Computed properties of AgCuTlInS4 (I-4)

This crystal was derived from AgCuIn2Se4 (I-42m) by replacing 50% of the In by Tl in an ordered pattern, then replacing Se by S.

How was it computed?
Our DFT code relaxed the cell in r2SCAN, with our DFT code's soft PAW datasets, plane waves to 500 eV, Gaussian smearing of 0.02 eV. A copy was also relaxed with the hybrid HSE06 (our DFT code) and PBEsol (our DFT code).

Computing times, on virtual CPUs of a shared AMD EPYC server
Method | k-points | One run
r2SCAN (our DFT code) | 6×6×6 | 99 s on 1 CPU
PBEsol (our DFT code) | 6×6×6 | 57 s on 1 CPU
SCAN (VASP) | 6×6×6 | not given
B3LYP (VASP) | 3×3×3 | not given
HSE06 (our DFT code) | 3×3×3 | 69 s on 1 CPU
One run is the wall time to compute the 8-atom cell from scratch, at fixed geometry with those k-points, plus any analysis of its bands, orbitals and charges, which differs between methods. Semilocal runs correct the energies, forces and stresses of HSE06 (our DFT code) for a coarse k-mesh, and a single run's time leaves them out.

Spin-orbit coupling is left out of the properties listed below, though the crystal holds Tl. The formation energy's elemental references include the S8 molecule. The HSE06 k-mesh is coarse, which can put its gap about 0.1 eV off.

What does the calculation predict?
Property | Method and value
Band gap (eV) | r2SCAN gives 0.00, HSE06 gives 0.61, PBEsol gives 0.00
Formation energy (eV/atom) | r2SCAN gives −0.456, HSE06 gives −0.429, PBEsol gives −0.343
Volume per atom (Å³) | r2SCAN gives 23.36, HSE06 gives 23.46, PBEsol gives 22.74
Bulk modulus (GPa) | PBEsol gives 66
Harmonic-mean electron mass (m_e) | HSE06 gives 0.100
Harmonic-mean hole mass (m_e) | HSE06 gives 0.27

It has no band gap in r2SCAN. The hybrid B3LYP in our DFT code has no result, as its electronic state failed the program's own checks.

What is known of its stability?
At 0 K, r2SCAN finds no imaginary vibration at the zone centre.

Where are the atoms?
{"space_group": "I-4 (No. 82)", "abc_angstrom": [5.758, 5.758, 11.274], "angles": [90, 90, 90], "sites": [["Cu", "2b", 0, 0, 0.5], ["S", "8g", 0.2616, 0.276, 0.1156], ["Ag", "2a", 0, 0, 0], ["Tl", "2d", 0.5, 0, 0.25], ["In", "2c", 0, 0.5, 0.25]]}